Trigonal Sc2PbS4 from first principles

Sc2PbS4 was derived from Sc2GeSe4 (R-3m; itself made from GeSb2Te4 by substitution) by replacing Se by S, then replacing Ge by Pb.

Method
We optimised the atoms and lattice with plane-wave r2SCAN+D3(BJ) in our DFT code, keeping the symmetry. For comparison we relaxed it with the hybrid HSE06+D3(BJ) (our DFT code) and rVV10 (our DFT code).

Computing times, on virtual CPUs of a shared AMD EPYC server
Method | k-points | One run
r2SCAN+D3(BJ) (our DFT code) | 7×7×7 | 50 s on 1 CPU
r2SCAN+D3(BJ) (VASP) | 7×7×7 | not given
rVV10 (our DFT code) | 7×7×7 | 34 s on 1 CPU
SCAN (VASP) | 7×7×7 | not given
HSE06+D3(BJ) (our DFT code) | 4×4×4 | 51 s on 1 CPU
One run is the wall time to compute the 7-atom cell from scratch, at fixed geometry with those k-points, plus any analysis of its bands, orbitals and charges, which differs between methods. Semilocal runs correct the energies, forces and stresses of HSE06+D3(BJ) (our DFT code) for a coarse k-mesh, and a single run's time leaves them out.

A machine-learned potential finds that this structure, once disturbed, distorts and gains at least 756 meV per atom. The formation energy's elemental references include the S8 molecule. HSE06+D3(BJ) (our DFT code): In tests on layered crystals, this functional made a layer's own lattice about 1% too small, and put the layers about 3% too close.

Properties
Method | Formation energy (eV/atom) | Volume per atom (Å³) | Highest TO phonon at Γ (cm⁻¹)
r2SCAN+D3(BJ) | −0.931 | 25.52 | 313
HSE06+D3(BJ) | −0.900 | 24.05 | n/a
rVV10 | −0.824 | 26.18 | 309

It has no band gap in r2SCAN+D3(BJ). It has none in HSE06+D3(BJ) either. BEEF-vdW in the program VASP disagrees on the volume per atom, giving 28.12 Å³. The machine-learned potential SevenNet-0+D3(BJ) has no result, as it relaxes the parent to another structure.

Stability
At 0 K, r2SCAN+D3(BJ) finds no imaginary vibration at the zone centre, though rVV10 finds almost no stiffness against one strain.

Structure
data_Sc2PbS4
_symmetry_space_group_name_H-M 'R-3m'
_symmetry_Int_Tables_number 166
_cell_length_a 3.786
_cell_length_b 3.786
_cell_length_c 43.169
_cell_angle_alpha 90
_cell_angle_beta 90
_cell_angle_gamma 120
loop_
_atom_site_label
_atom_site_fract_x
_atom_site_fract_y
_atom_site_fract_z
Sc1 0 0 0.1297
Pb1 0 0 0
S1 0 0 0.438
S2 0 0 0.2976